Relaxed structures: PbS2

In PbS2, one Pb atom in 16 was replaced by Al, In or Sb. All runs used one cell of 48 atoms, in which the atoms and the lattice relaxed.

Al substituting for Pb in PbS2 (Pa-3), 1 in 16, relaxed in r2SCAN:
{"group": "R-3", "cell": {"a": 19.5, "c": 11.679}, "sites": [["Al", "3a", 0, 0, 0], ["Pb", "9e", 0, 0.5, 0], ["Pb", "18f", 0.0082, 0.7573, 0.9972], ["Pb", "18f", 0.0798, 0.916, 0.6762], ["S", "6c", 0, 0, 0.4113], ["S", "18f", 0.0008, 0.5082, 0.4118], ["S", "18f", 0.0213, 0.7199, 0.4649], ["S", "18f", 0.0223, 0.1172, 0.109], ["S", "18f", 0.0329, 0.2177, 0.4782], ["S", "18f", 0.0565, 0.8663, 0.1885]]}

Al substituting for Pb in PbS2 (Pa-3), 1 in 16, relaxed in PBEsol:
{"group": "R-3", "cell": {"a": 19.343, "c": 11.474}, "sites": [["Al", "3a", 0, 0, 0], ["Pb", "9e", 0, 0.5, 0], ["Pb", "18f", 0.0087, 0.7564, 0.9973], ["Pb", "18f", 0.0781, 0.9149, 0.6783], ["S", "6c", 0, 0, 0.4098], ["S", "18f", 0.0011, 0.5092, 0.4104], ["S", "18f", 0.0221, 0.7211, 0.4664], ["S", "18f", 0.0235, 0.1189, 0.1058], ["S", "18f", 0.0336, 0.2165, 0.4782], ["S", "18f", 0.0563, 0.8652, 0.1904]]}

In substituting for Pb in PbS2 (Pa-3), 1 in 16, relaxed in r2SCAN:
{"group": "R-3", "cell": {"a": 19.617, "c": 11.821}, "sites": [["In", "3a", 0, 0, 0], ["Pb", "9e", 0, 0.5, 0], ["Pb", "18f", 0.0037, 0.753, 0.9979], ["Pb", "18f", 0.082, 0.9164, 0.6707], ["S", "6c", 0, 0, 0.4121], ["S", "18f", 0.0002, 0.5038, 0.4122], ["S", "18f", 0.0257, 0.7211, 0.4678], ["S", "18f", 0.027, 0.1306, 0.1275], ["S", "18f", 0.0302, 0.2196, 0.4731], ["S", "18f", 0.0551, 0.8595, 0.1938]]}

In substituting for Pb in PbS2 (Pa-3), 1 in 16, relaxed in PBEsol:
{"group": "R-3", "cell": {"a": 19.431, "c": 11.677}, "sites": [["In", "3a", 0, 0, 0], ["Pb", "9e", 0, 0.5, 0], ["Pb", "18f", 0.0031, 0.7526, 0.9977], ["Pb", "18f", 0.0824, 0.9166, 0.6706], ["S", "6c", 0, 0, 0.411], ["S", "18f", 0.0001, 0.5032, 0.411], ["S", "18f", 0.0258, 0.1304, 0.1276], ["S", "18f", 0.0265, 0.721, 0.4677], ["S", "18f", 0.0302, 0.2195, 0.4719], ["S", "18f", 0.0551, 0.8594, 0.1942]]}
